Relaxed structures: Ge4S2SeTe

The amount of N in Ge4S2SeTe was varied, by putting it in place of one S atom (site 2 of 2) in cells of 32 and 16 atoms. In each cell the atoms and the lattice relaxed.

Ge4S2SeTe (Pm), relaxed in r2SCAN+rVV10 (our DFT code):
{"group": "Pm", "cell": {"a": 4.582, "b": 3.795, "c": 10.931, "beta": 90.09}, "sites": [["Ge", "1a", 0.1226, 0, 0.8753], ["Ge", "1a", 0.4298, 0, 0.3681], ["Ge", "1b", 0.6223, 0.5, 0.6355], ["Ge", "1b", 0.8791, 0.5, 0.1122], ["S", "1a", 0.9613, 0, 0.6652], ["S", "1b", 0.461, 0.5, 0.8456], ["Se", "1a", 0.5102, 0, 0.1381], ["Te", "1b", 0.0135, 0.5, 0.36]]}

Ge4S2SeTe (Pm), relaxed in LDA (CP2K):
{"group": "Pm", "cell": {"a": 4.372, "b": 3.794, "c": 10.53, "beta": 90.17}, "sites": [["Ge", "1a", 0.1214, 0, 0.8804], ["Ge", "1a", 0.434, 0, 0.377], ["Ge", "1b", 0.6229, 0.5, 0.6315], ["Ge", "1b", 0.8745, 0.5, 0.1006], ["S", "1a", 0.9769, 0, 0.6608], ["S", "1b", 0.474, 0.5, 0.8519], ["Se", "1a", 0.4941, 0, 0.1368], ["Te", "1b", 0.0022, 0.5, 0.3611]]}

N substituting for S (site 2 of 2) in Ge4S2SeTe (Pm), 12.5% N, relaxed in r2SCAN+rVV10 (our DFT code):
32
Lattice="-4.5344 -7.4634 -0.0485 -4.5344 7.4634 -0.0485 4.4223 0 -10.9421" pbc="T T T"
Ge 0.382 -5.602 -9.78
Ge 0.382 5.602 -9.78
Ge 0.386 -1.856 -9.736
Ge 0.386 1.856 -9.736
Se -2.427 0 -9.554
Se -2.431 -3.736 -9.535
Se 2.107 0 -9.502
Se -2.431 3.736 -9.535
Ge -2.143 0 -7.061
Ge -2.133 -3.738 -7.036
Te -4.749 -1.864 -7.04
Te -0.223 -1.86 -6.959
Ge 2.401 0 -6.981
Te -4.749 1.864 -7.04
Te -0.223 1.86 -6.959
Ge -2.133 3.738 -7.036
Ge -2.784 -1.923 -4.007
Ge -2.784 1.923 -4.007
Ge -2.977 -5.959 -3.949
Ge -2.977 5.959 -3.949
S -4.363 -3.77 -3.734
S -4.325 0 -3.692
S -4.363 3.77 -3.734
N 0.481 0 -3.329
S -2.016 -1.857 -1.755
S -2.016 1.857 -1.755
S -6.596 -1.858 -1.735
S -6.596 1.858 -1.735
Ge -0.287 0 -1.598
Ge -5.047 -3.725 -1.481
Ge -5.047 3.725 -1.481
Ge -5.047 0 -1.413

N substituting for S (site 2 of 2) in Ge4S2SeTe (Pm), 12.5% N, relaxed in rVV10 (our DFT code):
32
Lattice="-4.5798 -7.725 -0.0582 -4.5798 7.725 -0.0582 4.4442 0 -11.0385" pbc="T T T"
Ge 0.506 -5.793 -10.001
Ge 0.506 5.793 -10.001
Ge 0.461 -1.923 -9.859
Ge 0.461 1.923 -9.859
Se -2.375 -3.881 -9.584
Se -2.35 0 -9.618
Se -2.375 3.881 -9.584
Se 2.188 0 -9.526
Te -4.725 -1.932 -7.188
Te -4.725 1.932 -7.188
Ge -2.129 0 -7.053
Ge -2.098 -3.882 -7.006
Te -0.178 -1.925 -7.017
Te -0.178 1.925 -7.017
Ge -2.098 3.882 -7.006
Ge 2.508 0 -6.936
Ge -2.921 -2.005 -4.055
Ge -2.921 2.005 -4.055
Ge -3.064 -6.167 -3.992
Ge -3.064 6.167 -3.992
S -4.537 -3.898 -3.844
S -4.511 0 -3.816
S -4.537 3.898 -3.844
N 0.419 0 -3.406
S -6.757 -1.927 -1.695
S -2.165 -1.927 -1.741
S -6.757 1.927 -1.695
S -2.165 1.927 -1.741
Ge -0.368 0 -1.644
Ge -5.179 -3.868 -1.528
Ge -5.142 0 -1.462
Ge -5.179 3.868 -1.528

N substituting for S (site 2 of 2) in Ge4S2SeTe (Pm), 12.5% N, relaxed in LDA (CP2K):
32
Lattice="-4.3612 -7.4722 -0.0312 -4.3612 7.4722 -0.0312 4.29 0 -10.4649" pbc="T T T"
Ge 0.637 -5.592 -9.731
Ge 0.637 5.592 -9.731
Ge 0.473 -1.84 -9.351
Ge 0.473 1.84 -9.351
Se -2.172 -3.799 -9.05
Se -2.1 0 -9.136
Se -2.172 3.799 -9.05
Se 2.135 0 -8.935
Te -4.402 -1.874 -6.828
Te -4.402 1.874 -6.828
Te -0.128 -1.854 -6.589
Ge -2.056 0 -6.64
Te -0.128 1.854 -6.589
Ge -1.976 -3.772 -6.512
Ge -1.976 3.772 -6.512
Ge 2.485 0 -6.352
Ge -2.815 -1.942 -3.91
Ge -2.815 1.942 -3.91
Ge -2.93 -5.957 -3.815
Ge -2.93 5.957 -3.815
S -4.37 -3.774 -3.617
S -4.363 0 -3.605
S -4.37 3.774 -3.617
N 0.385 0 -3.243
S -2.079 -1.831 -1.611
S -2.079 1.831 -1.611
S -6.426 -1.888 -1.515
Ge -0.382 0 -1.519
S -6.426 1.888 -1.515
Ge -4.908 -3.774 -1.34
Ge -4.83 0 -1.272
Ge -4.908 3.774 -1.34

N substituting for S (site 2 of 2) in Ge4S2SeTe (Pm), 25% N, relaxed in r2SCAN+rVV10 (our DFT code):
16
Lattice="4.7592 3.6784 0.0634 -4.7592 3.6784 -0.0634 0.166 -3.6784 10.4138" pbc="T T T"
Ge 0.608 1.837 1.028
Ge 0.608 5.52 1.028
Se -2.467 3.678 1.423
Se 2.289 3.678 1.466
Te -0.159 1.848 3.736
Te -0.159 5.509 3.736
Ge -2.1 3.678 3.945
Ge 2.68 3.678 4.028
Ge -3.055 1.536 6.563
Ge 1.705 2.143 6.627
S 0.366 0 6.959
N 0.736 3.678 7.282
S -1.888 1.9 8.691
S 2.871 1.778 8.755
Ge -0.248 3.678 8.904
Ge -0.459 0 9.138

N substituting for S (site 2 of 2) in Ge4S2SeTe (Pm), 25% N, relaxed in rVV10 (our DFT code):
16
Lattice="4.7827 3.7947 0.0747 -4.7827 3.7947 -0.0747 0.1874 -3.7947 10.7187" pbc="T T T"
Ge 0.655 1.892 1.066
Ge 0.655 5.698 1.066
Se -2.414 3.795 1.477
Se 2.374 3.795 1.516
Te -0.101 1.911 3.847
Te -0.101 5.678 3.847
Ge -2.081 3.795 4.068
Ge 2.74 3.795 4.13
Ge -3.081 1.583 6.767
Ge 1.702 2.212 6.842
S 0.288 0 7.101
N 0.72 3.795 7.501
S 2.833 1.832 9.046
S -1.95 1.963 8.971
Ge -0.291 3.795 9.149
Ge -0.451 0 9.355

N substituting for S (site 2 of 2) in Ge4S2SeTe (Pm), 25% N, relaxed in LDA (CP2K):
16
Lattice="4.527 3.6665 0.0645 -4.527 3.6665 -0.0645 0.1632 -3.6665 10.1824" pbc="T T T"
Ge 0.625 1.831 0.897
Ge 0.625 5.502 0.897
Se -2.262 3.666 1.406
Se 2.287 3.666 1.418
Te -0.086 1.85 3.647
Te -0.086 5.483 3.647
Ge -2.033 3.666 3.958
Ge 2.544 3.666 3.99
Ge -2.909 1.534 6.389
Ge 1.618 2.132 6.454
S 0.224 0 6.744
N 0.663 3.666 7.095
S 2.646 1.759 8.636
S -1.881 1.907 8.572
Ge -0.239 3.666 8.749
Ge -0.43 0 8.962
